Crystal record: KFeTiF6 (Imma)

The starting structure is that of CsCuVF6 (Imma), with Cu replaced by Fe, V replaced by Ti, and Cs replaced by K.

Method
VASP relaxed the atoms and the lattice in PBE+U, with PBE PAW potentials (F, K_sv, Ti_pv, Fe_pv), a 520 eV cutoff, Gaussian smearing of 0.05 eV, U = 5.3 eV on Fe d and 4×4×4 k-points along the computed cell's own vectors. r2SCAN was run once at that geometry, with no U, from the same starting spins. The spins are collinear and spin–orbit coupling is left out, so no moment has an orbital part. An atom's moment is the part within a sphere round it, so the atoms' moments needn't add up to the cell's. In a test, such moments on V to Ni lay typically 0.2 to 0.4 μB from measured ordered moments. In a test, a search of spin orders like the one below ended with antiparallel spins for three in four known antiferromagnets, and with parallel ones for seven in eight ferromagnets.

Computing times, on virtual CPUs of a shared server
Method | k-points | Work | Runs | Total CPU time
PBE+U (VASP) | 4×4×4 | 1 cell of 18 atoms, relaxed | 6 | 15 h
r2SCAN (VASP) | 4×4×4 | 1 cell of 18 atoms, fixed geometry | 1 | 6.6 h
A total includes any relaxation, mostly from another method's geometry, and further runs for band edges, spin states, other properties or references, whose cells and meshes can differ.

A machine-learned potential finds that the relaxed structure, once disturbed, distorts and gains about 13 meV per atom or more. In a metal, r2SCAN tends to overstate moments. The PBE+U formation energy is against the pure elements, each relaxed by the same method but with no U on Fe. It includes the fitted corrections of Wang et al. (2021) that the Materials Project uses: −0.462 eV for each F and −2.256 eV for each Fe. In a test on known compounds, such values lay typically 0.05 eV per atom from measured enthalpies, and over 0.18 in one case of ten. It doesn't show whether the crystal is stable against other compounds.

Results
Property | Method and value
Net spin moment of the 18-atom cell | PBE+U gives 10.00 μB, r2SCAN gives 10.00 μB
Formation energy | PBE+U gives −3.175 eV/atom
Volume | PBE+U gives 16.60 Å³ per atom

In PBE+U the state given has parallel spins, and no gap or one of under 0.1 eV. Its spins started with sizes of 0.6 μB on Ti and 5 μB on Fe. The crystal was first relaxed from a start with parallel spins, and two other patterns of signs were then tried at that geometry. The first state is the one given. The nearest other had antiparallel spins that cancel, and lay 32 meV per atom of Fe or Ti above it. An order that wasn't tried may lie lower. The relaxation kept the symmetry of the atoms and their starting spins. Any distortions of under 0.02 Å were then averaged out.

Structure
The crystal is orthorhombic, Imma (No. 74), with a = 7.258 Å, b = 7.685 Å, c = 10.715 Å. These and the sites are of the conventional cell, and the computed one has 18 atoms.

Element | Site | Position | Spin moment in PBE+U (μB) | Spin moment in r2SCAN (μB)
F | 4e | 0, 3/4, 0.0453 | −0.01 | −0.01
F | 4e | 0, 1/4, 0.3335 | 0.05 | 0.08
F | 16j | 0.1972, 0.0393, 0.1240 | 0.02 | 0.02
K | 4e | 0, 1/4, 0.5923 | 0.00 | 0.00
Ti | 4a | 0, 0, 0 | 0.94 | 0.95
Fe | 4c | 1/4, 1/4, 1/4 | 3.79 | 3.72